Relaxed structures: NaAu3TiTe4

One point defect at a time was put into NaAu3TiTe4: Ti vacancy; Au-on-Ti antisite; Na-on-Au antisite. The perfect cell has 36 atoms. Its lattice was held, and the atoms relaxed.

A neutral Ti vacancy in NaAu3TiTe4 (P-43m), 36-atom cell, spin-polarized, relaxed in r2SCAN:
{"group": "I-43m", "cell": {"a": 12.97}, "sites": [["Au", "12d", 0, 0.25, 0.5], ["Au", "12e", 0, 0, 0.2438], ["Na", "8c", 0.2471, 0.2471, 0.2471], ["Te", "8c", 0.1152, 0.1152, 0.1152], ["Te", "24g", 0.1167, 0.1167, 0.6194], ["Ti", "6b", 0, 0, 0.5]]}

A neutral Ti vacancy in NaAu3TiTe4 (P-43m), 36-atom cell, spin-polarized, relaxed in PBEsol:
{"group": "I-43m", "cell": {"a": 12.839}, "sites": [["Au", "12d", 0, 0.25, 0.5], ["Au", "12e", 0, 0, 0.2466], ["Na", "8c", 0.2451, 0.2451, 0.2451], ["Te", "8c", 0.1141, 0.1141, 0.1141], ["Te", "24g", 0.1174, 0.1174, 0.6199], ["Ti", "6b", 0, 0, 0.5]]}

A neutral Na-on-Au antisite in NaAu3TiTe4 (P-43m), 36-atom cell, relaxed in r2SCAN:
{"group": "I-42m", "cell": {"a": 12.97, "c": 12.97}, "sites": [["Au", "2a", 0, 0, 0], ["Au", "4c", 0, 0.5, 0], ["Au", "16j", 0.007, 0.253, 0.2405], ["Na", "2b", 0, 0, 0.5], ["Na", "8i", 0.2384, 0.2384, 0.501], ["Te", "8i", 0.1188, 0.1188, 0.653], ["Te", "8i", 0.1221, 0.1221, 0.1214], ["Te", "16j", 0.1164, 0.3811, 0.3689], ["Ti", "4d", 0, 0.5, 0.25], ["Ti", "4e", 0, 0, 0.2327]]}

A neutral Na-on-Au antisite in NaAu3TiTe4 (P-43m), 36-atom cell, relaxed in PBEsol:
{"group": "I-42m", "cell": {"a": 12.839, "c": 12.839}, "sites": [["Au", "2a", 0, 0, 0], ["Au", "4c", 0, 0.5, 0], ["Au", "16j", 0.0076, 0.253, 0.2404], ["Na", "2b", 0, 0, 0.5], ["Na", "8i", 0.2369, 0.2369, 0.5005], ["Te", "8i", 0.1195, 0.1195, 0.6542], ["Te", "8i", 0.1231, 0.1231, 0.1202], ["Te", "16j", 0.1171, 0.3809, 0.3694], ["Ti", "4d", 0, 0.5, 0.25], ["Ti", "4e", 0, 0, 0.2317]]}
